InAsS3Se (P1)

This crystal was derived from InPS3Se (P1) by replacing P by As.

The geometry is from HSE06 (VASP, 450 eV cutoff). Values from r2SCAN (VASP) and the machine-learned potential PET-OMat-S follow a separate relaxation.

Computing times, on virtual CPUs of a shared Intel Xeon server
Method | k-points | One run
HSE06 (VASP) | 2×2×2 | not given
r2SCAN (VASP) | 5×5×6 | not given
rSCAN (GPAW) | 5×5×6 | 4.6 min on 4 CPUs
mTASK (VASP) | 5×5×6 | not given
DD-RSH-CAM (VASP) | 3×3×3 | not given
PET-OMat-S | n/a | under 1 s on 1 CPU
One run is the wall time to compute the 6-atom cell from scratch, at fixed geometry with those k-points, plus any analysis of its bands, orbitals and charges, which differs between methods. One run of DD-RSH-CAM (VASP) leaves out the run for its permittivity. Semilocal runs correct the energies, forces and stresses of HSE06 (VASP) for a coarse k-mesh, and a single run's time leaves them out.

The formation energy's elemental references include the S8 molecule. The HSE06 k-mesh is coarse, which can put its gap about 0.1 eV off.

Property | Method and value
Band gap (eV) | HSE06 gives 2.78, r2SCAN gives 1.90
Formation energy (eV/atom) | HSE06 gives −0.274, r2SCAN gives −0.315, PET-OMat-S gives −0.203
Volume per atom (Å³) | HSE06 gives 27.77, r2SCAN gives 27.29, PET-OMat-S gives 29.05
Bulk modulus (GPa) | HSE06 gives 16, r2SCAN gives 19, PET-OMat-S gives 12
Harmonic-mean electron mass (m_e) | r2SCAN gives 0.836
Harmonic-mean hole mass (m_e) | r2SCAN gives 0.92

In HSE06 the gap is indirect; the valence edge is mainly Se p and S p; the conduction edge is mainly S p and As s. mTASK in the program VASP disagrees on the harmonic-mean electron mass, giving 1.136 m_e.

At 0 K, PBEsol in the program VASP finds no imaginary vibration at the zone centre.

The crystal is triclinic (P1). Its primitive cell in POSCAR format:
InAsS3Se
1.0
5.874 -0.0016 -0.0174
-0.0102 5.9921 -0.0099
-2.9326 -2.8886 4.7479
As S Se In
1 3 1 1
Direct
0.2553 0.7577 0.5043
0.173 0.1043 0.7534
0.3654 0.8493 0.2629
0.5852 0.6448 0.7446
0.87 0.4186 0.2421
0.0003 0.0006 0.0019

In has 3 S at 2.49 to 2.50 and 1 Se at 2.60 Å; As has 3 S at 2.17 and 1 Se at 2.32 Å.